Relaxed structures: WMoS2Se2

Sheets with different numbers of (001) layers were taken from layered WMoS2Se2, stacked as in the bulk. Indices refer to the conventional cell of the ordered crystal (Pm). On the hexagonal axes of the simpler crystal in which Mo and W aren't told apart, (001) is of the type {0001}. Each sheet stands free in vacuum, and its atoms and in-plane lattice relaxed.

A sheet of WMoS2Se2 (Pm), 1 layer, relaxed in PBE+D3(BJ):
6
Lattice="3.22 0 0 0 5.578 0 0 0 16.2454" pbc="T T F"
Se 1.61 0.931 6.5
Se 0 3.717 6.497
Mo 1.61 2.794 8.208
W 0 5.572 8.216
S 1.61 0.929 9.75
S 0 3.72 9.748

A sheet of WMoS2Se2 (Pm), 2 layers, relaxed in PBE+D3(BJ):
12
Lattice="3.2191 0 0 0 5.5764 0 0 0 22.4277" pbc="T T F"
Se 1.61 0.931 6.475
Se 0 3.716 6.471
Mo 1.61 2.794 8.181
W 0 5.57 8.19
S 1.61 0.929 9.721
S 0 3.718 9.72
Se 1.61 2.79 12.711
Se 0 5.574 12.708
W 0 1.853 14.423
Mo 1.61 4.652 14.416
S 0 0.001 15.957
S 1.61 2.787 15.958

A sheet of WMoS2Se2 (Pm), 3 layers, relaxed in PBE+D3(BJ):
18
Lattice="3.2188 0 0 0 5.5758 0 0 0 28.6099" pbc="T T F"
Se 1.609 0.931 6.446
Se 0 3.716 6.443
Mo 1.609 2.793 8.153
W 0 5.57 8.162
S 1.609 0.929 9.693
S 0 3.718 9.692
Se 1.609 2.79 12.686
Se 0 5.574 12.682
W 0 1.852 14.397
Mo 1.609 4.652 14.389
S 0 0 15.928
S 1.609 2.787 15.929
Se 0 1.856 18.918
Se 1.609 4.648 18.921
Mo 1.609 0.934 20.626
W 0 3.71 20.633
S 0 1.859 22.167
S 1.609 4.645 22.168
